Relaxed structures: In3GaAs2Sb2

Films of In3GaAs2Sb2 with (100) faces were cut to different thicknesses. Each has the bulk's composition, and bare surfaces. Indices refer to the conventional cell of the ordered crystal (C2/m). The in-plane lattice was held at the bulk's, and all atoms relaxed.

In3GaAs2Sb2 (C2/m), relaxed in PBEsol (VASP):
{"group": "C2/m", "cell": {"a": 13.796, "b": 3.928, "c": 7.262, "beta": 103.68}, "sites": [["As", "4i", 0.1103, 0, 0.3867], ["Ga", "2d", 0, 0.5, 0.5], ["In", "2a", 0, 0, 0], ["In", "4i", 0.2318, 0.5, 0.2842], ["Sb", "4i", 0.1317, 0.5, 0.8592]]}

The (100) surface of In3GaAs2Sb2 (C2/m), 6.7 Å film, relaxed in PBEsol (VASP):
8
Lattice="3.9281 0 0 0 7.2604 0 0 0 19.2173" pbc="T T F"
In 0 4.494 6.861
Sb 0 7.248 7.692
As 1.964 3.135 8.168
Ga 0 2.002 9.609
In 1.964 5.632 9.609
As 1.964 0.869 11.049
Sb 0 4.016 11.525
In 0 6.77 12.357

The (100) surface of In3GaAs2Sb2 (C2/m), 13.4 Å film, relaxed in PBEsol (VASP):
16
Lattice="3.9281 0 0 0 7.2604 0 0 0 25.9213" pbc="T T F"
In 0 4.143 6.734
Sb 0 1.124 7.487
In 1.964 6.781 8.756
As 1.964 4.175 8.903
Ga 0 1.747 10.137
Sb 0 4.381 10.858
As 1.964 0.564 11.3
In 1.964 2.975 12.9
In 0 6.66 13.021
As 0 1.811 14.621
Sb 1.964 5.254 15.063
Ga 1.964 0.628 15.784
As 0 5.46 17.018
In 0 2.854 17.165
Sb 1.964 1.251 18.434
In 1.964 5.492 19.187

The (100) surface of In3GaAs2Sb2 (C2/m), 20.1 Å film, relaxed in PBEsol (VASP):
24
Lattice="3.9281 0 0 0 7.2604 0 0 0 32.6254" pbc="T T F"
In 0 4.348 6.899
Sb 0 7.247 7.6
As 1.964 3.126 8.403
In 1.964 5.784 9.364
Ga 0 1.844 9.735
As 1.964 0.67 11.157
Sb 0 4.206 11.281
In 0 6.862 12.802
In 1.964 2.732 13.144
Sb 1.964 5.426 14.599
As 0 1.573 14.78
Ga 1.964 0.373 16.313
In 0 4.003 16.313
As 0 6.434 17.845
Sb 1.964 2.581 18.027
In 1.964 5.275 19.482
In 0 1.144 19.823
Sb 0 3.8 21.344
As 1.964 0.077 21.469
Ga 0 6.163 22.89
In 1.964 2.223 23.262
As 1.964 4.881 24.222
Sb 0 0.76 25.025
In 0 3.658 25.726
